Hexagonal KV3F10 from first principles

The starting structure is that of NaSb3F10 (P63), with Sb replaced by V, and Na replaced by K.

VASP relaxed the atoms and the lattice in PBE+U, with PBE PAW potentials (F, K_sv, V_pv), a 520 eV cutoff, Gaussian smearing of 0.05 eV, U = 3.25 eV on V d and 4×4×2 k-points along the computed cell's own vectors. r2SCAN was run once at that geometry, with no U, from the same starting spins. The spins are collinear and spin–orbit coupling is left out, so no moment has an orbital part. An atom's moment is the part within a sphere round it, so the atoms' moments needn't add up to the cell's. In a test, such moments on V to Ni lay typically 0.2 to 0.4 μB from measured ordered moments. In a test, a search of spin orders like the one below ended with antiparallel spins for three in four known antiferromagnets, and with parallel ones for seven in eight ferromagnets.

Computing times, on virtual CPUs of a shared Intel Xeon server
Method | k-points | Work | Runs | Total CPU time
PBE+U (VASP) | 4×4×2 | 1 cell of 28 atoms, relaxed | 4 | 4.1 h
r2SCAN (VASP) | 4×4×2 | 1 cell of 28 atoms, fixed geometry | 1 | 1.8 h
A total includes any relaxation, mostly from another method's geometry, and further runs for band edges, spin states, other properties or references, whose cells and meshes can differ.

A machine-learned potential finds that the relaxed structure, once disturbed, distorts and gains about 66 meV per atom or more. The atoms moved far, or the cell changed much in shape, as it relaxed. So its bonds may not be those of the starting structure. The PBE+U formation energy is against the pure elements, each relaxed by the same method but with no U on V. It includes the fitted corrections of Wang et al. (2021) that the Materials Project uses: −0.462 eV for each F and −1.700 eV for each V. In a test on known compounds, such values lay typically 0.05 eV per atom from measured enthalpies, and over 0.18 in one case of ten. It doesn't show whether the crystal is stable against other compounds.

The crystal is hexagonal (P63mc). Its 28-atom cell in fractional coordinates:
a, b, c = 7.139, 7.139, 10.525 Å; α, β, γ = 90°, 90°, 120°
F 0.6667 0.3333 0.2036
F 0.3333 0.6667 0.7036
F 0.5127 0.4873 0.3491
F 0.0254 0.5127 0.8491
F 0.4873 0.9746 0.8491
F 0.5127 0.0254 0.3491
F 0.9746 0.4873 0.3491
F 0.4873 0.5127 0.8491
F 0.2849 0.1424 0.4811
F 0.1424 0.2849 0.9811
F 0.1424 0.8576 0.9811
F 0.8576 0.1424 0.4811
F 0.8576 0.7151 0.4811
F 0.7151 0.8576 0.9811
F 0.2561 0.128 0.7493
F 0.128 0.2561 0.2493
F 0.128 0.872 0.2493
F 0.872 0.128 0.7493
F 0.872 0.7439 0.7493
F 0.7439 0.872 0.2493
K 0.3333 0.6667 0.1354
K 0.6667 0.3333 0.6354
V 0.828 0.6561 0.3099
V 0.172 0.828 0.8099
V 0.6561 0.828 0.8099
V 0.3439 0.172 0.3099
V 0.828 0.172 0.3099
V 0.172 0.3439 0.8099

Spin moments in μB, in the same order of atoms:
PBE+U: −0.02 −0.02 0.01 0.01 0.01 0.01 0.01 0.01 0.00 0.00 0.00 0.00 0.00 0.00 0.01 0.01 0.01 0.01 0.01 0.01 0.00 0.00 1.90 1.90 1.90 1.90 1.90 1.90
r2SCAN: −0.02 −0.02 0.02 0.02 0.02 0.02 0.02 0.02 0.00 0.00 0.00 0.00 0.00 0.00 0.01 0.01 0.01 0.01 0.01 0.01 0.00 0.00 1.86 1.86 1.86 1.86 1.86 1.86

Net spin moment of the 28-atom cell: PBE+U gives 12.00 μB, r2SCAN gives 12.00 μB
Formation energy: PBE+U gives −3.050 eV/atom
Volume: PBE+U gives 16.59 Å³ per atom

In PBE+U the state given has parallel spins, and a gap at the computed k-points. Its spins started with sizes of 3 μB on V. The crystal was first relaxed from a start with parallel spins, and two other patterns of signs were then tried at that geometry. The first state is the one given. The nearest other had antiparallel spins that cancel, and lay within 1 meV per atom of V of it, above or below. So small a difference leaves the true order open. The relaxation kept the symmetry of the atoms and their starting spins. Any distortions of under 0.02 Å were then averaged out. The crystal started in the space group P63 and ended in P63mc.